Relaxed structures: Ti3GaAl2

Films of Ti3GaAl2 with (001) faces were cut to different thicknesses. Each has the bulk's composition, and bare surfaces. Indices refer to the conventional cell of the ordered crystal (P2/m). On the tetragonal axes of the simpler crystal in which Al and Ga aren't told apart, (001) is of the type {101}. The in-plane lattice was held at the bulk's, and all atoms relaxed.

The (001) surface of Ti3GaAl2 (P2/m), 6.9 Å film, relaxed in PBE (VASP):
6
Lattice="4.92 0 0 0 2.8235 0 0 0 17.6474" pbc="T T F"
Al 3.235 0 6.4
Ti 0.76 1.412 6.615
Ga 4.846 0 8.824
Ti 2.386 1.412 8.824
Ti 4.012 1.412 11.032
Al 1.537 0 11.247

The (001) surface of Ti3GaAl2 (P2/m), 13.9 Å film, relaxed in PBE (VASP):
12
Lattice="4.92 0 0 0 2.8235 0 0 0 24.5758" pbc="T T F"
Al 3.243 0 6.38
Ti 0.77 1.412 6.605
Ga 4.862 0 8.826
Ti 2.415 1.412 8.82
Al 1.564 0 11.146
Ti 4.027 1.412 11.114
Al 3.135 0 13.43
Ti 0.671 1.412 13.462
Ga 4.756 0 15.75
Ti 2.283 1.412 15.756
Ti 3.928 1.412 17.971
Al 1.455 0 18.196

The (001) surface of Ti3GaAl2 (P2/m), 20.8 Å film, relaxed in PBE (VASP):
18
Lattice="4.92 0 0 0 2.8235 0 0 0 31.5043" pbc="T T F"
Al 3.249 0 6.377
Ti 0.776 1.412 6.604
Ga 4.871 0 8.825
Ti 2.425 1.412 8.815
Al 1.571 0 11.141
Ti 4.03 1.412 11.111
Al 3.152 0 13.424
Ti 0.689 1.412 13.453
Ga 4.772 0 15.752
Ti 2.312 1.412 15.752
Al 1.473 0 18.081
Ti 3.936 1.412 18.051
Al 3.053 0 20.363
Ti 0.595 1.412 20.393
Ga 4.673 0 22.679
Ti 2.199 1.412 22.689
Ti 3.848 1.412 24.9
Al 1.375 0 25.127
